Relaxed structures: Hf2MnRh

In Hf2MnRh, one Mn atom in 8 was replaced by Cr, Fe or Cu. All runs used one cell of 32 atoms, in which the atoms and the lattice relaxed.

Hf2MnRh (P4/mmm), relaxed in r2SCAN+rVV10:
{"group": "P4/mmm", "cell": {"a": 3.179, "c": 6.371}, "sites": [["Hf", "2g", 0, 0, 0.238], ["Mn", "1c", 0.5, 0.5, 0], ["Rh", "1d", 0.5, 0.5, 0.5]]}

Hf2MnRh (P4/mmm), relaxed in HSE06:
{"group": "P4/mmm", "cell": {"a": 3.195, "c": 6.409}, "sites": [["Hf", "2g", 0, 0, 0.2371], ["Mn", "1c", 0.5, 0.5, 0], ["Rh", "1d", 0.5, 0.5, 0.5]]}

Cr substituting for Mn in Hf2MnRh (P4/mmm), 1 in 8, spin-polarized, relaxed in r2SCAN:
{"group": "I4/mmm", "cell": {"a": 9.055, "c": 12.774}, "sites": [["Cr", "2a", 0, 0, 0], ["Hf", "16n", 0, 0.2491, 0.381], ["Hf", "16n", 0, 0.2536, 0.1203], ["Mn", "2b", 0, 0, 0.5], ["Mn", "4c", 0, 0.5, 0], ["Mn", "8h", 0.2493, 0.2493, 0], ["Rh", "4d", 0, 0.5, 0.25], ["Rh", "4e", 0, 0, 0.2485], ["Rh", "8f", 0.25, 0.25, 0.25]]}

Cr substituting for Mn in Hf2MnRh (P4/mmm), 1 in 8, spin-polarized, relaxed in PBEsol:
{"group": "I4/mmm", "cell": {"a": 8.954, "c": 12.729}, "sites": [["Cr", "2a", 0, 0, 0], ["Hf", "16n", 0, 0.2497, 0.3811], ["Hf", "16n", 0, 0.2507, 0.1193], ["Mn", "2b", 0, 0, 0.5], ["Mn", "4c", 0, 0.5, 0], ["Mn", "8h", 0.2494, 0.2494, 0.5], ["Rh", "4d", 0, 0.5, 0.25], ["Rh", "4e", 0, 0, 0.2504], ["Rh", "8f", 0.25, 0.25, 0.25]]}

Cr substituting for Mn in Hf2MnRh (P4/mmm), 1 in 8, spin-polarized, relaxed in r2SCAN+rVV10:
{"group": "I4/mmm", "cell": {"a": 9.019, "c": 12.735}, "sites": [["Cr", "2a", 0, 0, 0], ["Hf", "16n", 0, 0.2492, 0.381], ["Hf", "16n", 0, 0.2532, 0.1202], ["Mn", "2b", 0, 0, 0.5], ["Mn", "4c", 0, 0.5, 0], ["Mn", "8h", 0.2494, 0.2494, 0], ["Rh", "4d", 0, 0.5, 0.25], ["Rh", "4e", 0, 0, 0.2488], ["Rh", "8f", 0.25, 0.25, 0.25]]}

Fe substituting for Mn in Hf2MnRh (P4/mmm), 1 in 8, relaxed in r2SCAN:
{"group": "I4/mmm", "cell": {"a": 9.03, "c": 12.763}, "sites": [["Fe", "2a", 0, 0, 0], ["Hf", "16n", 0, 0.2501, 0.3808], ["Hf", "16n", 0, 0.2506, 0.1196], ["Mn", "2b", 0, 0, 0.5], ["Mn", "4c", 0, 0.5, 0], ["Mn", "8h", 0.249, 0.249, 0], ["Rh", "4d", 0, 0.5, 0.25], ["Rh", "4e", 0, 0, 0.2493], ["Rh", "8f", 0.25, 0.25, 0.25]]}

Fe substituting for Mn in Hf2MnRh (P4/mmm), 1 in 8, relaxed in PBEsol:
{"group": "I4/mmm", "cell": {"a": 8.958, "c": 12.686}, "sites": [["Fe", "2a", 0, 0, 0], ["Hf", "16n", 0, 0.2501, 0.3807], ["Hf", "16n", 0, 0.2504, 0.1195], ["Mn", "2b", 0, 0, 0.5], ["Mn", "4c", 0, 0.5, 0], ["Mn", "8h", 0.2491, 0.2491, 0], ["Rh", "4d", 0, 0.5, 0.25], ["Rh", "4e", 0, 0, 0.2496], ["Rh", "8f", 0.25, 0.25, 0.25]]}

Fe substituting for Mn in Hf2MnRh (P4/mmm), 1 in 8, relaxed in r2SCAN+rVV10:
{"group": "I4/mmm", "cell": {"a": 8.999, "c": 12.72}, "sites": [["Fe", "2a", 0, 0, 0], ["Hf", "16n", 0, 0.2501, 0.3807], ["Hf", "16n", 0, 0.2506, 0.1196], ["Mn", "2b", 0, 0, 0.5], ["Mn", "4c", 0, 0.5, 0], ["Mn", "8h", 0.249, 0.249, 0], ["Rh", "4d", 0, 0.5, 0.25], ["Rh", "4e", 0, 0, 0.2493], ["Rh", "8f", 0.25, 0.25, 0.25]]}

Cu substituting for Mn in Hf2MnRh (P4/mmm), 1 in 8, relaxed in r2SCAN:
{"group": "I4/mmm", "cell": {"a": 9.034, "c": 12.821}, "sites": [["Cu", "2a", 0, 0, 0], ["Hf", "16n", 0, 0.249, 0.3811], ["Hf", "16n", 0, 0.2523, 0.1198], ["Mn", "2b", 0, 0, 0.5], ["Mn", "4c", 0, 0.5, 0], ["Mn", "8h", 0.2494, 0.2494, 0], ["Rh", "4d", 0, 0.5, 0.25], ["Rh", "4e", 0, 0, 0.2505], ["Rh", "8f", 0.25, 0.25, 0.25]]}

Cu substituting for Mn in Hf2MnRh (P4/mmm), 1 in 8, relaxed in PBEsol:
{"group": "I4/mmm", "cell": {"a": 8.97, "c": 12.726}, "sites": [["Cu", "2a", 0, 0, 0], ["Hf", "16n", 0, 0.2489, 0.381], ["Hf", "16n", 0, 0.2526, 0.1199], ["Mn", "2b", 0, 0, 0.5], ["Mn", "4c", 0, 0.5, 0], ["Mn", "8h", 0.2494, 0.2494, 0], ["Rh", "4d", 0, 0.5, 0.25], ["Rh", "4e", 0, 0, 0.2498], ["Rh", "8f", 0.25, 0.25, 0.25]]}

Cu substituting for Mn in Hf2MnRh (P4/mmm), 1 in 8, relaxed in r2SCAN+rVV10:
{"group": "I4/mmm", "cell": {"a": 9.002, "c": 12.778}, "sites": [["Cu", "2a", 0, 0, 0], ["Hf", "16n", 0, 0.2491, 0.3811], ["Hf", "16n", 0, 0.2522, 0.1198], ["Mn", "2b", 0, 0, 0.5], ["Mn", "4c", 0, 0.5, 0], ["Mn", "8h", 0.2494, 0.2494, 0], ["Rh", "4d", 0, 0.5, 0.25], ["Rh", "4e", 0, 0, 0.2504], ["Rh", "8f", 0.25, 0.25, 0.25]]}

Cu substituting for Mn in Hf2MnRh (P4/mmm), 1 in 8, relaxed in HSE06:
{"group": "I4/mmm", "cell": {"a": 9.043, "c": 12.876}, "sites": [["Cu", "2a", 0, 0, 0], ["Hf", "16n", 0, 0.249, 0.3818], ["Hf", "16n", 0, 0.2522, 0.1195], ["Mn", "2b", 0, 0, 0.5], ["Mn", "4c", 0, 0.5, 0], ["Mn", "8h", 0.2495, 0.2495, 0], ["Rh", "4d", 0, 0.5, 0.25], ["Rh", "4e", 0, 0, 0.2518], ["Rh", "8f", 0.25, 0.25, 0.25]]}
